Relaxed structures: SrSn2Se3

Films of SrSn2Se3 with (10-10) faces were cut to different thicknesses. Each has the bulk's composition, and bare surfaces. Indices refer to the conventional cell of the ordered crystal (P-3m1). On the cubic axes of the simpler crystal in which Sr and Sn aren't told apart, (10-10) is of the type {211}. The in-plane lattice was held at the bulk's, and all atoms relaxed.

The (10-10) surface of SrSn2Se3 (P-3m1), 3.7 Å film, relaxed in PBEsol (VASP):
6
Lattice="4.2844 0 0 0 10.5328 0 0 0 15.4732" pbc="T T F"
Sn 0 3.825 6.592
Se 0 8.57 7.153
Sr 2.142 0 7.737
Se 2.142 5.266 7.737
Se 0 1.963 8.32
Sn 0 6.708 8.881

The (10-10) surface of SrSn2Se3 (P-3m1), 7.4 Å film, relaxed in PBEsol (VASP):
12
Lattice="4.2844 0 0 0 10.5328 0 0 0 19.1831" pbc="T T F"
Se 0 8.97 6.507
Sn 0 3.625 6.909
Sr 2.142 0.055 7.682
Se 2.142 5.121 7.712
Sn 0 7.237 8.458
Se 0 1.912 9.159
Se 2.142 8.621 10.025
Sn 2.142 3.296 10.725
Se 0 5.412 11.471
Sr 0 10.478 11.501
Sn 2.142 6.907 12.274
Se 2.142 1.563 12.677

The (10-10) surface of SrSn2Se3 (P-3m1), 11.1 Å film, relaxed in PBEsol (VASP):
18
Lattice="4.2844 0 0 0 10.5328 0 0 0 22.8929" pbc="T T F"
Se 0 8.834 6.507
Sn 0 3.702 6.911
Sr 2.142 10.531 7.574
Se 2.142 5.197 7.833
Sn 0 7.365 8.669
Se 0 1.897 8.965
Se 2.142 8.827 10.075
Sn 2.142 3.688 10.355
Sr 0 0 11.446
Se 0 5.266 11.446
Sn 2.142 6.845 12.538
Se 2.142 1.706 12.818
Se 0 8.636 13.928
Sn 0 3.168 14.224
Se 2.142 5.336 15.06
Sr 2.142 0.001 15.319
Sn 0 6.831 15.982
Se 0 1.699 16.386

The (10-10) surface of SrSn2Se3 (P-3m1), 14.8 Å film, relaxed in PBEsol (VASP):
24
Lattice="4.2844 0 0 0 10.5328 0 0 0 26.6028" pbc="T T F"
Se 0 8.707 6.534
Sn 0 3.83 6.864
Sr 2.142 10.46 7.525
Se 2.142 5.266 7.897
Se 0 1.899 8.777
Sn 0 7.388 8.782
Se 2.142 8.893 10.101
Sn 2.142 3.641 10.3
Sr 0 0.138 11.377
Se 0 5.177 11.504
Sn 2.142 6.966 12.707
Se 2.142 1.793 12.837
Se 0 8.74 13.766
Sn 0 3.567 13.896
Se 2.142 5.356 15.099
Sr 2.142 10.395 15.226
Sn 0 6.891 16.303
Se 0 1.64 16.502
Sn 2.142 3.145 17.82
Se 2.142 8.634 17.825
Se 0 5.267 18.706
Sr 0 0.073 19.077
Sn 2.142 6.702 19.739
Se 2.142 1.826 20.068
